Relaxed structures: Zn4S2SeTe

In Zn4S2SeTe, every Zn atom was replaced by Mg or Cd. Each began in the structure of Zn4S2SeTe, and the atoms and the lattice relaxed within its symmetry.

Zn4S2SeTe (P3m1), relaxed in PBE (VASP):
{"group": "P3m1", "cell": {"a": 4.032, "c": 13.219}, "sites": [["S", "1b", "1/3", "2/3", 0.1798], ["S", "1b", "1/3", "2/3", 0.6959], ["Se", "1a", 0, 0, 0.9371], ["Te", "1c", "2/3", "1/3", 0.4349], ["Zn", "1a", 0, 0, 0.7488], ["Zn", "1b", "1/3", "2/3", 0.0015], ["Zn", "1b", "1/3", "2/3", 0.5188], ["Zn", "1c", "2/3", "1/3", 0.2332]]}

Zn4S2SeTe (P3m1), relaxed in r2SCAN (VASP):
{"group": "P3m1", "cell": {"a": 3.987, "c": 13.071}, "sites": [["S", "1b", "1/3", "2/3", 0.1797], ["S", "1b", "1/3", "2/3", 0.6962], ["Se", "1a", 0, 0, 0.9372], ["Te", "1c", "2/3", "1/3", 0.4349], ["Zn", "1a", 0, 0, 0.7489], ["Zn", "1b", "1/3", "2/3", 0.0013], ["Zn", "1b", "1/3", "2/3", 0.519], ["Zn", "1c", "2/3", "1/3", 0.2328]]}

Mg4S2SeTe (P3m1), relaxed in PBE (VASP):
{"group": "P3m1", "cell": {"a": 4.215, "c": 13.818}, "sites": [["Mg", "1a", 0, 0, 0.7501], ["Mg", "1b", "1/3", "2/3", 0.0004], ["Mg", "1b", "1/3", "2/3", 0.5207], ["Mg", "1c", "2/3", "1/3", 0.2301], ["S", "1b", "1/3", "2/3", 0.1789], ["S", "1b", "1/3", "2/3", 0.699], ["Se", "1a", 0, 0, 0.9376], ["Te", "1c", "2/3", "1/3", 0.4332]]}

Mg4S2SeTe (P3m1), relaxed in r2SCAN (VASP):
{"group": "P3m1", "cell": {"a": 4.185, "c": 13.713}, "sites": [["Mg", "1a", 0, 0, 0.7504], ["Mg", "1b", "1/3", "2/3", 0.0001], ["Mg", "1b", "1/3", "2/3", 0.5206], ["Mg", "1c", "2/3", "1/3", 0.2301], ["S", "1b", "1/3", "2/3", 0.1787], ["S", "1b", "1/3", "2/3", 0.6991], ["Se", "1a", 0, 0, 0.9377], ["Te", "1c", "2/3", "1/3", 0.4333]]}

Cd4S2SeTe (P3m1), relaxed in PBE (VASP):
{"group": "P3m1", "cell": {"a": 4.357, "c": 14.308}, "sites": [["Cd", "1a", 0, 0, 0.7492], ["Cd", "1b", "1/3", "2/3", 0.0009], ["Cd", "1b", "1/3", "2/3", 0.5181], ["Cd", "1c", "2/3", "1/3", 0.2335], ["S", "1b", "1/3", "2/3", 0.1808], ["S", "1b", "1/3", "2/3", 0.6966], ["Se", "1a", 0, 0, 0.937], ["Te", "1c", "2/3", "1/3", 0.4337]]}

Cd4S2SeTe (P3m1), relaxed in r2SCAN (VASP):
{"group": "P3m1", "cell": {"a": 4.321, "c": 14.153}, "sites": [["Cd", "1a", 0, 0, 0.749], ["Cd", "1b", "1/3", "2/3", 0.0006], ["Cd", "1b", "1/3", "2/3", 0.5179], ["Cd", "1c", "2/3", "1/3", 0.2335], ["S", "1b", "1/3", "2/3", 0.1808], ["S", "1b", "1/3", "2/3", 0.6972], ["Se", "1a", 0, 0, 0.9371], ["Te", "1c", "2/3", "1/3", 0.4337]]}
